Relaxed structures: HfSiO4

In HfSiO4, one Hf atom in 6 was replaced by Zr or In. All runs used one cell of 36 atoms, in which the atoms and the lattice relaxed.

HfSiO4 (I41/amd), relaxed in PBE (VASP):
{"group": "I4_1/amd", "origin": 2, "cell": {"a": 6.621, "c": 6.006}, "sites": [["Hf", "4a", 0, 0.25, 0.875], ["O", "16h", 0, 0.0653, 0.1934], ["Si", "4b", 0, 0.25, 0.375]]}

HfSiO4 (I41/amd), relaxed in r2SCAN+rVV10 (VASP):
{"group": "I4_1/amd", "origin": 2, "cell": {"a": 6.54, "c": 5.96}, "sites": [["Hf", "4a", 0, 0.25, 0.875], ["O", "16h", 0, 0.0645, 0.1943], ["Si", "4b", 0, 0.25, 0.375]]}

Zr substituting for Hf in HfSiO4 (I41/amd), 1 in 6, relaxed in PBE (VASP):
{"group": "I-4m2", "cell": {"a": 6.63, "c": 18.03}, "sites": [["Hf", "2c", 0, 0.5, 0.25], ["Hf", "4e", 0, 0, 0.3334], ["Hf", "4f", 0, 0.5, 0.5835], ["O", "8i", 0, 0.1846, 0.5606], ["O", "8i", 0, 0.1847, 0.2275], ["O", "8i", 0, 0.1855, 0.893], ["O", "8i", 0, 0.3153, 0.6895], ["O", "8i", 0, 0.3154, 0.3561], ["O", "8i", 0, 0.3165, 0.0227], ["Si", "2b", 0, 0, 0.5], ["Si", "2d", 0, 0.5, 0.75], ["Si", "4e", 0, 0, 0.1671], ["Si", "4f", 0, 0.5, 0.0835], ["Zr", "2a", 0, 0, 0]]}

In substituting for Hf in HfSiO4 (I41/amd), 1 in 6, spin-polarized, relaxed in PBE (VASP):
{"group": "I-4m2", "cell": {"a": 6.647, "c": 18.099}, "sites": [["Hf", "2c", 0, 0.5, 0.25], ["Hf", "4e", 0, 0, 0.3339], ["Hf", "4f", 0, 0.5, 0.5833], ["In", "2a", 0, 0, 0], ["O", "8i", 0, 0.1834, 0.5609], ["O", "8i", 0, 0.185, 0.2287], ["O", "8i", 0, 0.1921, 0.8877], ["O", "8i", 0, 0.3136, 0.6905], ["O", "8i", 0, 0.3163, 0.3564], ["O", "8i", 0, 0.3198, 0.0211], ["Si", "2b", 0, 0, 0.5], ["Si", "2d", 0, 0.5, 0.75], ["Si", "4e", 0, 0, 0.168], ["Si", "4f", 0, 0.5, 0.0826]]}

In substituting for Hf in HfSiO4 (I41/amd), 1 in 6, spin-polarized, relaxed in r2SCAN+rVV10 (VASP):
{"group": "I-4m2", "cell": {"a": 6.561, "c": 17.961}, "sites": [["Hf", "2c", 0, 0.5, 0.25], ["Hf", "4e", 0, 0, 0.3339], ["Hf", "4f", 0, 0.5, 0.583], ["In", "2a", 0, 0, 0], ["O", "8i", 0, 0.1842, 0.5605], ["O", "8i", 0, 0.1858, 0.2283], ["O", "8i", 0, 0.1925, 0.8876], ["O", "8i", 0, 0.3129, 0.6908], ["O", "8i", 0, 0.3154, 0.3567], ["O", "8i", 0, 0.3185, 0.0216], ["Si", "2b", 0, 0, 0.5], ["Si", "2d", 0, 0.5, 0.75], ["Si", "4e", 0, 0, 0.168], ["Si", "4f", 0, 0.5, 0.0826]]}
